Relaxed structures: In3AsSb2

A uniaxial stress strained In3AsSb2 along [100]. Positive strain is tensile. Indices refer to the conventional cell of the ordered crystal (Imm2). On the cubic axes of the simpler crystal in which As and Sb aren't told apart, [100] is of the type <110>. The atoms and the rest of the lattice relaxed, so that the only stress is the imposed one.

In3AsSb2 (Imm2), relaxed in PBE:
{"group": "Imm2", "cell": {"a": 4.598, "b": 13.769, "c": 6.465}, "sites": [["As", "2a", 0, 0, 0.7476], ["In", "2b", 0, 0.5, 0.0195], ["In", "4d", 0, 0.1582, 0.9902], ["Sb", "4d", 0, 0.3341, 0.7513]]}

In3AsSb2 (Imm2), -1.5% uniaxial strain along [100], relaxed in PBE:
{"group": "Imm2", "cell": {"a": 4.529, "b": 13.773, "c": 6.514}, "sites": [["As", "2a", 0, 0, 0.2511], ["In", "2b", 0, 0.5, 0.9815], ["In", "4d", 0, 0.1583, 0.0111], ["Sb", "4d", 0, 0.3342, 0.2476]]}

In3AsSb2 (Imm2), -0.75% uniaxial strain along [100], relaxed in PBE:
{"group": "Imm2", "cell": {"a": 4.563, "b": 13.771, "c": 6.489}, "sites": [["As", "2a", 0, 0, 0.7482], ["In", "2b", 0, 0.5, 0.019], ["In", "4d", 0, 0.1583, 0.9895], ["Sb", "4d", 0, 0.3342, 0.7519]]}

In3AsSb2 (Imm2), +0.75% uniaxial strain along [100], relaxed in PBE:
{"group": "Imm2", "cell": {"a": 4.632, "b": 13.769, "c": 6.437}, "sites": [["As", "2a", 0, 0, 0.2531], ["In", "2b", 0, 0.5, 0.9799], ["In", "4d", 0, 0.1582, 0.0092], ["Sb", "4d", 0, 0.3341, 0.2494]]}

In3AsSb2 (Imm2), +1.5% uniaxial strain along [100], relaxed in PBE:
{"group": "Imm2", "cell": {"a": 4.667, "b": 13.768, "c": 6.408}, "sites": [["As", "2a", 0, 0, 0.7463], ["In", "2b", 0, 0.5, 0.0207], ["In", "4d", 0, 0.1581, 0.9916], ["Sb", "4d", 0, 0.3341, 0.75]]}

In3AsSb2 (Imm2), +1.5% uniaxial strain along [100], other dimensions held, relaxed in PBE:
{"group": "Imm2", "cell": {"a": 4.667, "b": 13.769, "c": 6.465}, "sites": [["As", "2a", 0, 0, 0.7466], ["In", "2b", 0, 0.5, 0.0207], ["In", "4d", 0, 0.1582, 0.9915], ["Sb", "4d", 0, 0.3342, 0.7498]]}
